Relaxed structures: ZrOSe

In ZrOSe, every Zr atom was replaced by Ge or Mo. Each began in the structure of ZrOSe, and the atoms and the lattice relaxed within its symmetry.

ZrOSe (P4/nmm), relaxed in PBEsol (VASP):
{"group": "P4/nmm", "origin": 2, "cell": {"a": 3.649, "c": 6.59}, "sites": [["O", "2a", 0.25, 0.75, 0], ["Se", "2c", 0.25, 0.25, 0.3726], ["Zr", "2c", 0.25, 0.25, 0.8147]]}

ZrOSe (P4/nmm), relaxed in RPBE (Quantum ESPRESSO):
{"group": "P4/nmm", "origin": 2, "cell": {"a": 3.709, "c": 6.737}, "sites": [["O", "2a", 0.25, 0.75, 0], ["Se", "2c", 0.25, 0.25, 0.3712], ["Zr", "2c", 0.25, 0.25, 0.8163]]}

ZrOSe (P4/nmm), relaxed in PBE (CP2K):
{"group": "P4/nmm", "origin": 2, "cell": {"a": 3.699, "c": 6.698}, "sites": [["O", "2a", 0.25, 0.75, 0], ["Se", "2c", 0.25, 0.25, 0.3714], ["Zr", "2c", 0.25, 0.25, 0.8156]]}

GeOSe (P4/nmm), unstable to distortion according to a learned potential, relaxed in PBEsol (VASP):
{"group": "P4/nmm", "origin": 2, "cell": {"a": 3.565, "c": 8.888}, "sites": [["Ge", "2c", 0.25, 0.25, 0.8819], ["O", "2a", 0.25, 0.75, 0], ["Se", "2c", 0.25, 0.25, 0.4571]]}

GeOSe (P4/nmm), unstable to distortion according to a learned potential, relaxed in r2SCAN (VASP):
{"group": "P4/nmm", "origin": 2, "cell": {"a": 3.565, "c": 9.482}, "sites": [["Ge", "2c", 0.25, 0.25, 0.8894], ["O", "2a", 0.25, 0.75, 0], ["Se", "2c", 0.25, 0.25, 0.4605]]}

GeOSe (P4/nmm), unstable to distortion according to a learned potential, relaxed in PBE (CP2K):
{"group": "P4/nmm", "origin": 2, "cell": {"a": 3.641, "c": 9.585}, "sites": [["Ge", "2c", 0.25, 0.25, 0.8888], ["O", "2a", 0.25, 0.75, 0], ["Se", "2c", 0.25, 0.25, 0.4611]]}

MoOSe (P4/nmm), relaxed in PBEsol (VASP):
{"group": "P4/nmm", "origin": 2, "cell": {"a": 3.277, "c": 8.32}, "sites": [["Mo", "2c", 0.25, 0.25, 0.8464], ["O", "2a", 0.25, 0.75, 0], ["Se", "2c", 0.25, 0.25, 0.3174]]}

MoOSe (P4/nmm), relaxed in r2SCAN (VASP):
{"group": "P4/nmm", "origin": 2, "cell": {"a": 3.333, "c": 8.434}, "sites": [["Mo", "2c", 0.25, 0.25, 0.8526], ["O", "2a", 0.25, 0.75, 0], ["Se", "2c", 0.25, 0.25, 0.3099]]}

MoOSe (P4/nmm), relaxed in PBE (CP2K):
{"group": "P4/nmm", "origin": 2, "cell": {"a": 3.335, "c": 8.872}, "sites": [["Mo", "2c", 0.25, 0.25, 0.8556], ["O", "2a", 0.25, 0.75, 0], ["Se", "2c", 0.25, 0.25, 0.3008]]}

GeOSe (P4/nmm), held on the lattice of ZrOSe, relaxed in PBEsol (VASP):
{"group": "P4/nmm", "origin": 2, "cell": {"a": 3.649, "c": 6.59}, "sites": [["Ge", "2c", 0.25, 0.25, 0.8615], ["O", "2a", 0.25, 0.75, 0], ["Se", "2c", 0.25, 0.25, 0.4481]]}

GeOSe (P4/nmm), held on the lattice of ZrOSe, relaxed in RPBE (Quantum ESPRESSO):
{"group": "P4/nmm", "origin": 2, "cell": {"a": 3.709, "c": 6.737}, "sites": [["Ge", "2c", 0.25, 0.25, 0.8631], ["O", "2a", 0.25, 0.75, 0], ["Se", "2c", 0.25, 0.25, 0.4513]]}

GeOSe (P4/nmm), held on the lattice of ZrOSe, relaxed in r2SCAN (VASP):
{"group": "P4/nmm", "origin": 2, "cell": {"a": 3.674, "c": 6.674}, "sites": [["Ge", "2c", 0.25, 0.25, 0.8655], ["O", "2a", 0.25, 0.75, 0], ["Se", "2c", 0.25, 0.25, 0.4508]]}

GeOSe (P4/nmm), held on the lattice of ZrOSe, relaxed in PBE (CP2K):
{"group": "P4/nmm", "origin": 2, "cell": {"a": 3.699, "c": 6.698}, "sites": [["Ge", "2c", 0.25, 0.25, 0.8613], ["O", "2a", 0.25, 0.75, 0], ["Se", "2c", 0.25, 0.25, 0.4499]]}
